Relaxed structures from a DFT study of Sn on Ge's site in Ge (Fd-3m)

They can include metastable forms and reference structures, such as a clean host or a free molecule. Learned potentials proposed many of the starting structures, and made any amorphous part.

A periodic cell (Ge53Sn), relaxed in r2SCAN:
54
Lattice="8.5147 -8.5147 0 8.5147 0 8.5147 0 -8.5147 8.5147" pbc="T T T"
Ge 4.968 -3.547 2.122
Ge 7.744 -6.325 2.186
Ge 2.192 -0.771 2.187
Ge 9.222 -10.654 3.562
Ge 6.375 -7.807 3.562
Ge 3.548 -4.965 3.55
Ge 7.806 -9.222 4.961
Ge 4.968 -6.386 4.956
Ge 10.643 -6.386 4.962
Ge 2.128 -3.545 4.957
Ge 7.807 -3.548 4.957
Ge 4.967 -0.707 4.957
Ge 9.23 -13.462 6.37
Ge 6.387 -10.643 6.388
Ge 12.064 -10.642 6.387
Ge 3.568 -7.8 6.37
Ge 9.225 -7.804 6.389
Ge 6.386 -4.965 6.386
Ge 2.204 -6.312 7.728
Ge 7.734 -0.781 7.73
Ge 7.807 -12.063 7.799
Ge 4.968 -9.222 7.799
Ge 10.644 -9.225 7.797
Ge 7.805 -6.383 7.797
Ge 13.482 -6.387 7.8
Ge 4.968 -3.547 7.798
Ge 10.643 -3.546 7.8
Sn 9.228 -16.317 9.211
Ge 6.371 -13.466 9.229
Ge 12.08 -13.465 9.227
Ge 3.566 -10.657 9.228
Ge 14.886 -10.657 9.229
Ge 9.225 -10.642 9.225
Ge 6.389 -7.804 9.225
Ge 12.061 -7.803 9.225
Ge 9.226 -4.966 9.226
Ge 10.642 -12.062 10.635
Ge 7.805 -9.224 10.637
Ge 13.48 -9.222 10.635
Ge 4.969 -6.387 10.635
Ge 10.644 -6.384 10.637
Ge 7.806 -3.547 10.636
Ge 12.076 -16.315 12.078
Ge 9.227 -13.468 12.078
Ge 14.902 -13.482 12.066
Ge 6.388 -10.641 12.065
Ge 12.062 -10.641 12.066
Ge 9.225 -7.804 12.063
Ge 13.482 -12.062 13.474
Ge 10.642 -9.221 13.477
Ge 7.807 -6.388 13.477
Ge 14.884 -16.322 14.887
Ge 12.064 -13.48 14.904
Ge 9.221 -10.66 14.885

A periodic cell (Ge127Sn), relaxed in r2SCAN:
128
Lattice="11.353 -11.353 0 11.353 0 11.353 0 -11.353 11.353" pbc="T T T"
Ge 7.798 -6.377 2.126
Ge 4.976 -3.556 2.126
Ge 10.572 -9.153 2.197
Ge 2.201 -0.782 2.198
Ge 6.387 -7.804 3.547
Ge 3.549 -4.965 3.547
Ge 12.063 -13.5 3.564
Ge 9.205 -10.642 3.564
Ge 10.646 -12.061 4.966
Ge 7.798 -9.226 4.976
Ge 13.479 -9.228 4.967
Ge 4.967 -6.387 4.965
Ge 10.646 -6.378 4.976
Ge 2.128 -3.555 4.975
Ge 7.806 -3.547 4.965
Ge 4.976 -0.708 4.976
Ge 12.063 -16.319 6.384
Ge 9.225 -13.48 6.383
Ge 14.901 -13.481 6.386
Ge 6.386 -10.643 6.384
Ge 12.061 -10.644 6.388
Ge 3.549 -7.803 6.385
Ge 9.224 -7.804 6.386
Ge 6.386 -4.966 6.382
Ge 10.642 -14.902 7.803
Ge 7.805 -12.065 7.804
Ge 13.481 -12.064 7.805
Ge 4.978 -9.225 7.796
Ge 10.643 -9.225 7.805
Ge 16.319 -9.226 7.804
Ge 2.128 -6.377 7.797
Ge 7.806 -6.386 7.804
Ge 13.482 -6.387 7.804
Ge 10.645 -3.557 7.797
Ge 4.968 -3.548 7.804
Ge 7.796 -0.709 7.798
Ge 12.062 -19.139 9.203
Ge 9.225 -16.32 9.225
Ge 14.902 -16.318 9.223
Ge 6.386 -13.481 9.225
Ge 12.061 -13.483 9.222
Ge 17.737 -13.482 9.223
Ge 3.568 -10.643 9.203
Ge 9.223 -10.643 9.221
Ge 14.899 -10.645 9.223
Ge 6.388 -7.803 9.223
Ge 12.061 -7.805 9.222
Ge 9.223 -4.967 9.223
Ge 10.648 -17.736 10.645
Ge 7.808 -14.9 10.644
Ge 13.483 -14.9 10.642
Ge 4.972 -12.059 10.645
Ge 10.644 -12.062 10.641
Ge 16.317 -12.066 10.643
Ge 2.199 -9.156 10.57
Ge 7.808 -9.224 10.642
Ge 13.483 -9.223 10.642
Ge 19.154 -9.228 10.646
Ge 4.978 -6.377 10.644
Ge 10.642 -6.388 10.642
Ge 16.319 -6.387 10.645
Ge 7.797 -3.557 10.644
Ge 13.478 -3.552 10.646
Ge 10.575 -0.779 10.573
Sn 12.064 -21.995 12.062
Ge 9.205 -19.139 12.059
Ge 14.92 -19.139 12.059
Ge 6.386 -16.319 12.061
Ge 12.063 -16.314 12.062
Ge 17.739 -16.319 12.062
Ge 3.567 -13.5 12.06
Ge 9.226 -13.48 12.063
Ge 14.899 -13.483 12.063
Ge 20.558 -13.5 12.06
Ge 6.392 -10.642 12.062
Ge 12.063 -10.642 12.06
Ge 17.732 -10.645 12.062
Ge 9.224 -7.804 12.063
Ge 14.9 -7.805 12.065
Ge 12.061 -4.973 12.062
Ge 13.48 -17.738 13.478
Ge 10.643 -14.901 13.483
Ge 16.32 -14.903 13.483
Ge 7.808 -12.063 13.484
Ge 13.481 -12.062 13.481
Ge 19.156 -12.061 13.479
Ge 4.969 -9.227 13.478
Ge 10.646 -9.223 13.481
Ge 16.32 -9.224 13.485
Ge 7.804 -6.387 13.483
Ge 13.482 -6.386 13.485
Ge 10.645 -3.551 13.479
Ge 14.92 -21.997 14.918
Ge 17.737 -19.159 14.9
Ge 12.061 -19.139 14.918
Ge 9.224 -16.319 14.901
Ge 14.9 -16.323 14.9
Ge 20.576 -16.319 14.9
Ge 6.386 -13.481 14.9
Ge 12.063 -13.481 14.9
Ge 17.738 -13.482 14.9
Ge 9.226 -10.642 14.901
Ge 14.899 -10.643 14.901
Ge 12.062 -7.803 14.902
Ge 16.319 -17.742 16.322
Ge 13.483 -14.902 16.319
Ge 19.158 -14.902 16.32
Ge 10.643 -12.065 16.319
Ge 16.319 -12.064 16.32
Ge 7.806 -9.224 16.32
Ge 13.483 -9.223 16.32
Ge 10.642 -6.386 16.321
Ge 17.739 -21.997 17.738
Ge 14.898 -19.161 17.738
Ge 20.576 -19.158 17.741
Ge 12.062 -16.319 17.738
Ge 17.738 -16.321 17.739
Ge 9.223 -13.482 17.738
Ge 14.9 -13.483 17.74
Ge 12.062 -10.643 17.733
Ge 19.157 -17.74 19.161
Ge 16.32 -14.903 19.16
Ge 13.48 -12.06 19.155
Ge 10.645 -9.228 19.156
Ge 20.557 -21.996 20.559
Ge 17.736 -19.16 20.577
Ge 14.898 -16.321 20.578
Ge 12.062 -13.5 20.558

A periodic cell (Ge53Sn), relaxed in HSE06:
54
Lattice="8.5147 -8.5147 0 8.5147 0 8.5147 0 -8.5147 8.5147" pbc="T T T"
Ge 4.968 -3.547 2.122
Ge 7.744 -6.325 2.186
Ge 2.192 -0.771 2.187
Ge 9.222 -10.654 3.562
Ge 6.375 -7.807 3.562
Ge 3.548 -4.965 3.55
Ge 7.806 -9.222 4.961
Ge 4.968 -6.386 4.956
Ge 10.643 -6.386 4.962
Ge 2.128 -3.545 4.957
Ge 7.807 -3.548 4.957
Ge 4.967 -0.707 4.957
Ge 9.23 -13.462 6.37
Ge 6.387 -10.643 6.388
Ge 12.064 -10.642 6.387
Ge 3.568 -7.8 6.37
Ge 9.225 -7.804 6.389
Ge 6.386 -4.965 6.386
Ge 2.204 -6.312 7.728
Ge 7.734 -0.781 7.73
Ge 7.807 -12.063 7.799
Ge 4.968 -9.222 7.799
Ge 10.644 -9.225 7.797
Ge 7.805 -6.383 7.797
Ge 13.482 -6.387 7.8
Ge 4.968 -3.547 7.798
Ge 10.643 -3.546 7.8
Sn 9.228 -16.317 9.211
Ge 6.371 -13.466 9.229
Ge 12.08 -13.465 9.227
Ge 3.566 -10.657 9.228
Ge 14.886 -10.657 9.229
Ge 9.225 -10.642 9.225
Ge 6.389 -7.804 9.225
Ge 12.061 -7.803 9.225
Ge 9.226 -4.966 9.226
Ge 10.642 -12.062 10.635
Ge 7.805 -9.224 10.637
Ge 13.48 -9.222 10.635
Ge 4.969 -6.387 10.635
Ge 10.644 -6.384 10.637
Ge 7.806 -3.547 10.636
Ge 12.076 -16.315 12.078
Ge 9.227 -13.468 12.078
Ge 14.902 -13.482 12.066
Ge 6.388 -10.641 12.065
Ge 12.062 -10.641 12.066
Ge 9.225 -7.804 12.063
Ge 13.482 -12.062 13.474
Ge 10.642 -9.221 13.477
Ge 7.807 -6.388 13.477
Ge 14.884 -16.322 14.887
Ge 12.064 -13.48 14.904
Ge 9.221 -10.66 14.885

A periodic cell (Ge53Sn), relaxed in DD-RSH-CAM:
54
Lattice="8.5147 -8.5147 0 8.5147 0 8.5147 0 -8.5147 8.5147" pbc="T T T"
Ge 4.968 -3.547 2.122
Ge 7.744 -6.325 2.186
Ge 2.192 -0.771 2.187
Ge 9.222 -10.654 3.562
Ge 6.375 -7.807 3.562
Ge 3.548 -4.965 3.55
Ge 7.806 -9.222 4.961
Ge 4.968 -6.386 4.956
Ge 10.643 -6.386 4.962
Ge 2.128 -3.545 4.957
Ge 7.807 -3.548 4.957
Ge 4.967 -0.707 4.957
Ge 9.23 -13.462 6.37
Ge 6.387 -10.643 6.388
Ge 12.064 -10.642 6.387
Ge 3.568 -7.8 6.37
Ge 9.225 -7.804 6.389
Ge 6.386 -4.965 6.386
Ge 2.204 -6.312 7.728
Ge 7.734 -0.781 7.73
Ge 7.807 -12.063 7.799
Ge 4.968 -9.222 7.799
Ge 10.644 -9.225 7.797
Ge 7.805 -6.383 7.797
Ge 13.482 -6.387 7.8
Ge 4.968 -3.547 7.798
Ge 10.643 -3.546 7.8
Sn 9.228 -16.317 9.211
Ge 6.371 -13.466 9.229
Ge 12.08 -13.465 9.227
Ge 3.566 -10.657 9.228
Ge 14.886 -10.657 9.229
Ge 9.225 -10.642 9.225
Ge 6.389 -7.804 9.225
Ge 12.061 -7.803 9.225
Ge 9.226 -4.966 9.226
Ge 10.642 -12.062 10.635
Ge 7.805 -9.224 10.637
Ge 13.48 -9.222 10.635
Ge 4.969 -6.387 10.635
Ge 10.644 -6.384 10.637
Ge 7.806 -3.547 10.636
Ge 12.076 -16.315 12.078
Ge 9.227 -13.468 12.078
Ge 14.902 -13.482 12.066
Ge 6.388 -10.641 12.065
Ge 12.062 -10.641 12.066
Ge 9.225 -7.804 12.063
Ge 13.482 -12.062 13.474
Ge 10.642 -9.221 13.477
Ge 7.807 -6.388 13.477
Ge 14.884 -16.322 14.887
Ge 12.064 -13.48 14.904
Ge 9.221 -10.66 14.885
